Crystal record: La6Tl4AlGa (C2/m)

This crystal was modelled from La3In2Ga (P-3m1) by replacing In by Tl, then replacing 50% of the Ga by Al in an ordered pattern.

We optimised the atoms and lattice with plane-wave r2SCAN, keeping the symmetry. For comparison we relaxed it with the hybrid HSE06 and PBEsol.

Computing times, on virtual CPUs of a shared AMD EPYC server
Method | k-points | One run
r2SCAN | 7×7×7 | 2.7 min on 2 CPUs
PBEsol | 7×7×7 | 1.8 min on 2 CPUs
r2SCAN+SOC | 7×7×7 | 2 min on 12 CPUs
HSE06 | 7×7×7 | 2 min on 16 CPUs
HSE03 | 7×7×7 | 91 s on 16 CPUs
One run is the wall time to compute the 12-atom cell from scratch, at fixed geometry with those k-points, plus any analysis of its bands, orbitals and charges, which differs between methods.

HSE06 tends to make a metal's bands too wide and its moments too large, so a GGA is often nearer to measurement. The density of states is a broadened average over interpolated bands, and can be 20% or more from the value at the Fermi level itself.

The crystal is monoclinic (C2/m). Its primitive cell in extended XYZ format, in Å:
12
Lattice="2.7694 4.7967 0 2.7766 -4.8008 -6.8064 -2.7708 4.7975 -6.8017" pbc="T T T"
Al 0.001 -0.001 -3.402
Ga 0.004 -0.003 -10.206
Tl 2.747 -1.586 -5.76
Tl 0.031 3.18 -5.716
Tl -0.029 6.413 -7.89
Tl 2.802 1.58 -7.85
La -2.734 4.777 -6.776
La 2.736 4.816 -6.83
La 0.036 3.177 -9.169
La -0.035 3.218 -2.367
La 2.807 1.577 -4.437
La 2.743 1.614 -11.243

At 0 K, r2SCAN finds no imaginary vibration at the zone centre.

Property | Method and value
Formation energy (eV/atom) | r2SCAN gives −0.514, HSE06 gives −0.528, PBEsol gives −0.441
Volume per atom (Å³) | r2SCAN gives 30.16, HSE06 gives 30.11, PBEsol gives 28.85
Bulk modulus (GPa) | PBEsol gives 55
Density of states within 0.4 eV of E_F (states/eV per atom) | r2SCAN gives 0.70, HSE06 gives 0.51, PBEsol gives 0.84
Shear modulus (GPa) | PBEsol gives 19
Debye temperature from elasticity (K) | PBEsol gives 165

It has no band gap in r2SCAN, and the states at the Fermi level are mainly La d. It has none in HSE06 or HSE03 either.